Trigonal Zr12ON3 from first principles

Zr12ON3 was built from Ti3O (P-31c) by replacing Ti by Zr, then replacing 75% of the O by N in an ordered pattern.

How was it computed?
r2SCAN: meta-GGA DFT (VASP), gave the structure
PBEsol: plane-wave DFT (Quantum ESPRESSO), relaxed for itself
MACE-MPA-0: machine-learned potential, relaxed for itself
vdW-DF3-opt1: plane-wave DFT (Quantum ESPRESSO), relaxed for itself

Computing times, on virtual CPUs of a shared Intel Xeon server
Method | k-points | One run
r2SCAN (VASP) | 7×7×3 | not given
PBEsol (Quantum ESPRESSO) | 7×7×3 | 2.6 min on 8 CPUs
vdW-DF3-opt1 (Quantum ESPRESSO) | 7×7×3 | 4 min on 8 CPUs
MACE-MPA-0 | n/a | under 1 s on 1 CPU
One run is the wall time to compute the 16-atom cell from scratch, at fixed geometry with those k-points, plus any analysis of its bands, orbitals and charges, which differs between methods.

vdW-DF3-opt1 is a nonlocal van der Waals functional of the third generation, whose exchange and kernel were fitted together to molecular dimers. The density of states is a broadened average over interpolated bands, and can be 20% or more from the value at the Fermi level itself.

Where are the atoms?
The crystal is trigonal (P312). Its primitive cell in extended XYZ format, in Å:
16
Lattice="5.7118 0 0 -2.8559 4.9466 0 0 0 10.3591" pbc="T T T"
N 0 0 2.59
N 0 3.298 2.59
N 2.856 1.649 7.769
O 0 0 7.769
Zr 4.72 1.616 6.476
Zr -1.871 3.354 3.875
Zr 1.953 3.279 6.476
Zr 0.887 1.649 3.875
Zr 1.895 0.051 6.476
Zr 0.984 4.89 3.875
Zr 3.816 0.051 9.062
Zr -0.984 4.89 1.304
Zr 0.992 1.616 9.062
Zr 1.871 3.354 1.304
Zr 3.759 3.279 9.062
Zr -0.887 1.649 1.304

What does the calculation predict?
Formation energy (eV/atom): r2SCAN gives −1.163, PBEsol gives −1.125, MACE-MPA-0 gives −1.045
Volume per atom (Å³): r2SCAN gives 18.29, PBEsol gives 17.72, MACE-MPA-0 gives 18.22, vdW-DF3-opt1 gives 17.82
Bulk modulus (GPa): MACE-MPA-0 gives 127
Density of states within 0.4 eV of E_F (states/eV per atom): r2SCAN gives 0.71, PBEsol gives 0.79, vdW-DF3-opt1 gives 0.81

It has no band gap in r2SCAN, and the states at the Fermi level are mainly Zr d.

What is known of its stability?
At 0 K, MACE-MPA-0 finds no imaginary vibration in a supercell of 64 atoms.